Relaxed structures: Zr2PtPd5

One point defect at a time was put into Zr2PtPd5: Zr vacancy; Pt vacancy. The perfect cell has 32 atoms. Its lattice was held, and the atoms relaxed.

Zr2PtPd5 (Pbam), relaxed in r2SCAN (VASP):
{"group": "Pbam", "cell": {"a": 5.673, "b": 11.352, "c": 3.992}, "sites": [["Pd", "2b", 0, 0, 0.5], ["Pd", "4g", 0.2464, 0.1259, 0], ["Pd", "4h", 0.0038, 0.7498, 0.5], ["Pt", "2d", 0, 0.5, 0.5], ["Zr", "4g", 0.2455, 0.3758, 0]]}

Zr2PtPd5 (Pbam), relaxed in PBEsol (VASP):
{"group": "Pbam", "cell": {"a": 5.626, "b": 11.256, "c": 3.962}, "sites": [["Pd", "2b", 0, 0, 0.5], ["Pd", "4g", 0.2474, 0.1256, 0], ["Pd", "4h", 0.0028, 0.7497, 0.5], ["Pt", "2d", 0, 0.5, 0.5], ["Zr", "4g", 0.2467, 0.3755, 0]]}

A neutral Zr vacancy in Zr2PtPd5 (Pbam), 32-atom cell, relaxed in r2SCAN (VASP):
31
Lattice="-5.6733 0 -3.9918 5.6733 0 -3.9918 0 -11.3515 0" pbc="T T T"
Pd -0.002 -11.35 -5.987
Pd 0.004 -8.495 -6.008
Pd 2.817 -8.509 -5.991
Pt -0.007 -5.673 -5.985
Pd 2.808 -5.69 -6
Pd -2.818 -2.836 -5.984
Pd 0.018 -2.836 -5.99
Pt -2.834 0.001 -5.988
Pd -4.268 -9.937 -3.992
Zr -1.41 -9.874 -3.992
Pd 1.4 -9.929 -3.992
Zr 4.21 -9.872 -3.992
Pd -1.444 -7.124 -3.992
Zr 1.394 -7.077 -3.992
Pd 4.266 -7.096 -3.992
Zr -1.366 -4.351 -3.992
Pd -4.251 -4.265 -3.992
Zr 4.245 -4.339 -3.992
Pd 1.44 -4.227 -3.992
Zr -4.232 -1.411 -3.992
Pd -1.399 -1.427 -3.992
Zr 1.444 -1.405 -3.992
Pd 4.27 -1.426 -3.992
Pd -0.002 -11.35 -1.997
Pd 0.004 -8.495 -1.975
Pd 2.817 -8.509 -1.993
Pt -0.007 -5.673 -1.998
Pd 2.808 -5.69 -1.984
Pd -2.818 -2.836 -2
Pd 0.018 -2.836 -1.993
Pt -2.834 0.001 -1.996

A neutral Zr vacancy in Zr2PtPd5 (Pbam), 32-atom cell, relaxed in PBEsol (VASP):
31
Lattice="-5.6262 0 -3.962 5.6262 0 -3.962 0 -11.2562 0" pbc="T T T"
Pd 0.011 -8.422 -5.965
Pd 2.798 -8.434 -5.951
Pd 2.787 -5.643 -5.958
Pt -2.811 -11.254 -5.943
Pd -0.001 -11.254 -5.943
Pt -0.002 -5.631 -5.947
Pd -2.802 -2.813 -5.94
Pd 0.011 -2.814 -5.945
Pd -4.227 -9.849 -3.962
Zr -1.394 -9.79 -3.962
Pd 1.396 -9.847 -3.962
Zr 4.185 -9.787 -3.962
Pd -1.427 -7.056 -3.962
Zr 1.39 -7.023 -3.962
Pd 4.238 -7.035 -3.962
Zr -1.365 -4.307 -3.962
Zr 4.206 -4.295 -3.962
Pd -4.221 -4.237 -3.962
Pd 1.419 -4.2 -3.962
Zr -4.204 -1.403 -3.962
Pd -1.394 -1.413 -3.962
Zr 1.424 -1.398 -3.962
Pd 4.229 -1.412 -3.962
Pt -2.811 -11.254 -1.981
Pd -0.001 -11.254 -1.981
Pd 0.011 -8.422 -1.959
Pd 2.798 -8.434 -1.973
Pt -0.002 -5.631 -1.977
Pd 2.787 -5.643 -1.966
Pd -2.802 -2.813 -1.984
Pd 0.011 -2.814 -1.979

A neutral Pt vacancy in Zr2PtPd5 (Pbam), 32-atom cell, relaxed in r2SCAN (VASP):
{"group": "C2/m", "cell": {"a": 11.347, "b": 7.984, "c": 11.352, "beta": 90.0}, "sites": [["Pd", "2a", 0, 0, 0], ["Pd", "2b", 0, 0.5, 0], ["Pd", "4i", 0.0017, 0, 0.7476], ["Pd", "4i", 0.002, 0.5, 0.7492], ["Pd", "4i", 0.2462, 0, 0.2503], ["Pd", "4i", 0.2479, 0.5, 0.2532], ["Pd", "4i", 0.2485, 0, 0.4989], ["Pd", "8j", 0.1229, 0.2505, 0.1268], ["Pd", "8j", 0.1264, 0.25, 0.6243], ["Pt", "2d", 0, 0.5, 0.5], ["Pt", "4i", 0.2499, 0, 0.9996], ["Zr", "8j", 0.1198, 0.2442, 0.3792], ["Zr", "8j", 0.1276, 0.2501, 0.8753]]}

A neutral Pt vacancy in Zr2PtPd5 (Pbam), 32-atom cell, relaxed in PBEsol (VASP):
{"group": "C2/m", "cell": {"a": 11.252, "b": 7.924, "c": 11.256, "beta": 90.0}, "sites": [["Pd", "2a", 0, 0, 0], ["Pd", "2b", 0, 0.5, 0], ["Pd", "4i", 0.0016, 0.5, 0.749], ["Pd", "4i", 0.0018, 0, 0.748], ["Pd", "4i", 0.2466, 0, 0.2505], ["Pd", "4i", 0.2479, 0.5, 0.253], ["Pd", "4i", 0.2492, 0, 0.4995], ["Pd", "8j", 0.1232, 0.2505, 0.1267], ["Pd", "8j", 0.1266, 0.2499, 0.6244], ["Pt", "2d", 0, 0.5, 0.5], ["Pt", "4i", 0.25, 0, 0.9996], ["Zr", "8j", 0.12, 0.2435, 0.3792], ["Zr", "8j", 0.127, 0.2501, 0.8751]]}
